Sr2ScVO5 (Ima2)

The starting structure is that of Sr2ScGaO5 (Ima2), with Ga replaced by V.

Method
VASP relaxed the atoms and the lattice in PBE+U, with PBE PAW potentials (O, Sc_sv, V_pv, Sr_sv), a 520 eV cutoff, Gaussian smearing of 0.05 eV, U = 3.25 eV on V d and 4×4×4 k-points along the computed cell's own vectors. r2SCAN was run once at that geometry, with no U, from the same starting spins. The spins are collinear and spin–orbit coupling is left out, so no moment has an orbital part. An atom's moment is the part within a sphere round it, so the atoms' moments needn't add up to the cell's. In a test, such moments on V to Ni lay typically 0.2 to 0.4 μB from measured ordered moments. In a test, a search of spin orders like the one below ended with antiparallel spins for three in four known antiferromagnets, and with parallel ones for seven in eight ferromagnets.

Computing times, on virtual CPUs of a shared server
Method | k-points | Work | Runs | Total CPU time
PBE+U (VASP) | 4×4×4 | 1 cell of 18 atoms, relaxed | 4 | 81 min
r2SCAN (VASP) | 4×4×4 | 1 cell of 18 atoms, fixed geometry | 1 | 43 min
A total includes any relaxation, mostly from another method's geometry, and further runs for band edges, spin states, other properties or references, whose cells and meshes can differ.

The PBE+U formation energy is against the pure elements, each relaxed by the same method but with no U on V. It includes the fitted corrections of Wang et al. (2021) that the Materials Project uses: −0.687 eV for each O and −1.700 eV for each V. In a test on known compounds, such values lay typically 0.05 eV per atom from measured enthalpies, and over 0.18 in one case of ten. It doesn't show whether the crystal is stable against other compounds.

Structure
The crystal is orthorhombic (Ima2). Its 18-atom cell in JSON:
{"lattice_angstrom": [[0.0, 0.0, 5.7743], [0.0, 5.9922, 0.0], [-7.7723, 2.9961, 2.8872]], "species": ["O", "O", "O", "O", "O", "O", "O", "O", "O", "O", "Sc", "Sc", "V", "V", "Sr", "Sr", "Sr", "Sr"], "fractional": [[0.2593, 0.7655, 0.9759], [0.2352, 0.2345, 0.0241], [0.7352, 0.2413, 0.0241], [0.7593, 0.7587, 0.9759], [0.3335, 0.4234, 0.2829], [0.6164, 0.5766, 0.7171], [0.1164, 0.2063, 0.7171], [0.8335, 0.7937, 0.2829], [0.6234, 0.1091, 0.5], [0.1234, 0.8909, 0.5], [0.4955, 0.5, 0.0], [0.9955, 0.0, 0.0], [0.7874, 0.8212, 0.5], [0.2874, 0.1788, 0.5], [0.8933, 0.4143, 0.2182], [0.1114, 0.5857, 0.7818], [0.6114, 0.1325, 0.7818], [0.3933, 0.8675, 0.2182]]}

Spin moments in μB, in the same order of atoms:
PBE+U: 0.00 0.00 0.00 0.00 0.00 0.00 0.00 0.00 0.00 0.00 0.01 0.01 1.88 1.88 0.00 0.00 0.00 0.00
r2SCAN: 0.00 0.00 0.00 0.00 0.00 0.00 0.00 0.00 0.00 0.00 0.01 0.01 1.83 1.83 0.00 0.00 0.00 0.00

Results
Net spin moment of the 18-atom cell: PBE+U gives 4.00 μB, r2SCAN gives 4.00 μB
Formation energy: PBE+U gives −3.200 eV/atom
Volume: PBE+U gives 14.94 Å³ per atom

In PBE+U the state given has parallel spins, and a gap at the computed k-points. Its spins started with sizes of 3 μB on V. The crystal was first relaxed from a start with parallel spins, and one other pattern of signs was then tried at that geometry. The first state is the one given. The other had antiparallel spins that cancel, and lay 14 meV per atom of V above it. An order that wasn't tried may lie lower. The relaxation kept the symmetry of the atoms and their starting spins. Any distortions of under 0.02 Å were then averaged out.